Relaxed structures: Pa3As4

In Pa3As4, one As atom in 16 was replaced by P, Sn or Sb. All runs used one cell of 28 atoms, in which the atoms and the lattice relaxed.

P substituting for As in Pa3As4 (I-43d), 1 in 16, relaxed in r2SCAN:
{"group": "R3", "cell": {"a": 12.094, "c": 14.781}, "sites": [["As", "3a", 0, 0, 0.0789], ["As", "3a", 0, 0, 0.3283], ["As", "3a", 0, 0, 0.5779], ["As", "9b", 0.1135, 0.7296, 0.5584], ["As", "9b", 0.1136, 0.7289, 0.0567], ["As", "9b", 0.1136, 0.3852, 0.307], ["As", "9b", 0.1148, 0.3862, 0.8066], ["P", "3a", 0, 0, 0.8286], ["Pa", "9b", 0.0406, 0.8364, 0.711], ["Pa", "9b", 0.0408, 0.205, 0.9559], ["Pa", "9b", 0.0413, 0.2085, 0.4582], ["Pa", "9b", 0.0418, 0.8331, 0.2082]]}

Sn substituting for As in Pa3As4 (I-43d), 1 in 16, relaxed in r2SCAN:
{"group": "R3", "cell": {"a": 12.133, "c": 14.964}, "sites": [["As", "3a", 0, 0, 0.4221], ["As", "3a", 0, 0, 0.6714], ["As", "3a", 0, 0, 0.9217], ["As", "9b", 0.0509, 0.4469, 0.5242], ["As", "9b", 0.0526, 0.4496, 0.0262], ["As", "9b", 0.0544, 0.6051, 0.2748], ["As", "9b", 0.0578, 0.6068, 0.7796], ["Pa", "9b", 0.161, 0.7108, 0.9639], ["Pa", "9b", 0.1622, 0.4519, 0.7031], ["Pa", "9b", 0.1665, 0.7074, 0.4581], ["Pa", "9b", 0.167, 0.4576, 0.208], ["Sn", "3a", 0, 0, 0.1708]]}

Sb substituting for As in Pa3As4 (I-43d), 1 in 16, relaxed in r2SCAN:
{"group": "R3", "cell": {"a": 12.142, "c": 14.948}, "sites": [["As", "3a", 0, 0, 0.4218], ["As", "3a", 0, 0, 0.6714], ["As", "3a", 0, 0, 0.9219], ["As", "9b", 0.0512, 0.4471, 0.5246], ["As", "9b", 0.0526, 0.4494, 0.026], ["As", "9b", 0.0541, 0.6047, 0.2751], ["As", "9b", 0.055, 0.6061, 0.7788], ["Pa", "9b", 0.1615, 0.7107, 0.9632], ["Pa", "9b", 0.1625, 0.4526, 0.7038], ["Pa", "9b", 0.1671, 0.7079, 0.4582], ["Pa", "9b", 0.1672, 0.4581, 0.2081], ["Sb", "3a", 0, 0, 0.1714]]}
